Relaxed structures: Si3N4

In Si3N4, one N atom in 16 was replaced by C, O or Ge. All runs used one cell of 28 atoms, in which the atoms and the lattice relaxed.

C substituting for N in Si3N4 (I-43d), 1 in 16, spin-polarized, relaxed in PBEsol (Quantum ESPRESSO):
{"group": "R3", "cell": {"a": 9.217, "c": 11.11}, "sites": [["C", "3a", 0, 0, 0.2782], ["N", "3a", 0, 0, 0.0371], ["N", "3a", 0, 0, 0.5246], ["N", "3a", 0, 0, 0.7827], ["N", "9b", 0.1425, 0.3487, 0.8225], ["N", "9b", 0.1449, 0.7944, 0.0737], ["N", "9b", 0.1456, 0.791, 0.5731], ["N", "9b", 0.1477, 0.3591, 0.3225], ["Si", "9b", 0.16, 0.4522, 0.958], ["Si", "9b", 0.1654, 0.7072, 0.2073], ["Si", "9b", 0.1665, 0.7097, 0.7104], ["Si", "9b", 0.1692, 0.4599, 0.4584]]}

O substituting for N in Si3N4 (I-43d), 1 in 16, relaxed in PBEsol (Quantum ESPRESSO):
{"group": "R3", "cell": {"a": 9.165, "c": 11.191}, "sites": [["N", "3a", 0, 0, 0.035], ["N", "3a", 0, 0, 0.5289], ["N", "3a", 0, 0, 0.7831], ["N", "9b", 0.1456, 0.3541, 0.8217], ["N", "9b", 0.1458, 0.7916, 0.5728], ["N", "9b", 0.1461, 0.7912, 0.0727], ["N", "9b", 0.1463, 0.3547, 0.323], ["O", "3a", 0, 0, 0.2837], ["Si", "9b", 0.1598, 0.4503, 0.9579], ["Si", "9b", 0.1661, 0.7075, 0.2084], ["Si", "9b", 0.1665, 0.7078, 0.708], ["Si", "9b", 0.1677, 0.4595, 0.4587]]}

Ge substituting for N in Si3N4 (I-43d), 1 in 16, spin-polarized, relaxed in PBEsol (Quantum ESPRESSO):
{"group": "R3", "cell": {"a": 9.445, "c": 11.122}, "sites": [["Ge", "3a", 0, 0, 0.2735], ["N", "3a", 0, 0, 0.0349], ["N", "3a", 0, 0, 0.5244], ["N", "3a", 0, 0, 0.7854], ["N", "9b", 0.1311, 0.3347, 0.8199], ["N", "9b", 0.1381, 0.7991, 0.0769], ["N", "9b", 0.1438, 0.7883, 0.5728], ["N", "9b", 0.1516, 0.3706, 0.3208], ["Si", "9b", 0.1322, 0.4195, 0.9599], ["Si", "9b", 0.1651, 0.7052, 0.2054], ["Si", "9b", 0.1709, 0.7155, 0.7138], ["Si", "9b", 0.1794, 0.4645, 0.4578]]}
